Computed properties of MnFe4Co (P3m1)

The starting structure is that of Fe (P6_3/mmc), with 1/6 of the Fe replaced by Mn and 1/6 of the Fe replaced by Co in one ordered arrangement.

How was it computed?
The geometry is from PBEsol (420 eV cutoff) under symmetry constraints. Single-point runs followed with the hybrid HSE06. Values from the machine-learned potential SevenNet-0 follow a separate relaxation.

Computing times, on virtual CPUs of a shared AMD EPYC server
Method | k-points | One run
PBEsol | 17×17×3 | 38 s on 1 CPU
r2SCAN | 17×17×3 | 40 s on 1 CPU
HSE06 | 16×16×3 | 78 s on 6 CPUs
SevenNet-0 | n/a | under 1 s on 1 CPU
PBEsol+DMFT (w2dynamics) | 16×16×4 | not given
One run is the wall time to compute the 6-atom cell from scratch, at fixed geometry with those k-points, plus any analysis of its bands, orbitals and charges, which differs between methods. DMFT's k-points and times are for primitive cells, which can have fewer atoms, and one run covers its bands and all the iterations of its loop.

The properties listed below are for a state with no moment on Co, Fe or Mn. The formation energy's elemental references include antiferromagnetic fcc Mn. HSE06 tends to make a metal's bands too wide and its moments too large, so a GGA is often nearer to measurement. The density of states is a broadened average over interpolated bands, and can be 20% or more from the value at the Fermi level itself.

Where are the atoms?
The crystal is trigonal (P3m1). Its primitive cell in extended XYZ format, in Å:
6
Lattice="2.4332 0 0 -1.2166 2.1072 0 0 0 11.5842" pbc="T T T"
Mn 0 1.405 0.974
Fe 1.217 0.702 2.875
Fe 1.217 0.702 6.787
Fe 0 1.405 8.677
Fe 1.217 0.702 10.603
Co 0 1.405 4.836

What does the calculation predict?
Property | Method and value
Formation energy (eV/atom) | PBEsol gives −0.017, SevenNet-0 gives −0.036
Volume per atom (Å³) | PBEsol gives 9.90, SevenNet-0 gives 11.34
Bulk modulus (GPa) | PBEsol gives 317, SevenNet-0 gives 168
Density of states at E_F (states/eV per atom) | PBEsol gives 1.26, HSE06 gives 0.69
Shear modulus (GPa) | PBEsol gives 188, SevenNet-0 gives 52
Debye temperature from elasticity (K) | PBEsol gives 687, SevenNet-0 gives 376

It has no band gap in PBEsol, and the states at the Fermi level are mainly Fe d and Co d. It has none in HSE06 either. r2SCAN in a DFT program disagrees on the formation energy, giving 0.580 eV/atom. Dynamical mean-field theory (PBEsol+DMFT in w2dynamics; U = 7.3 eV and J = 0.88 eV on Co d; U = 6.6 eV and J = 0.82 eV on Fe d; U = 6 eV and J = 0.76 eV on Mn d) describes the paramagnet at 600 K. Such results depend on U and J. The paramagnet is a Fermi liquid. It has a mass enhancement of 1.6 and no large unscreened d moment.

What is known of its stability?
At 0 K, PBEsol finds no imaginary vibration at the zone centre.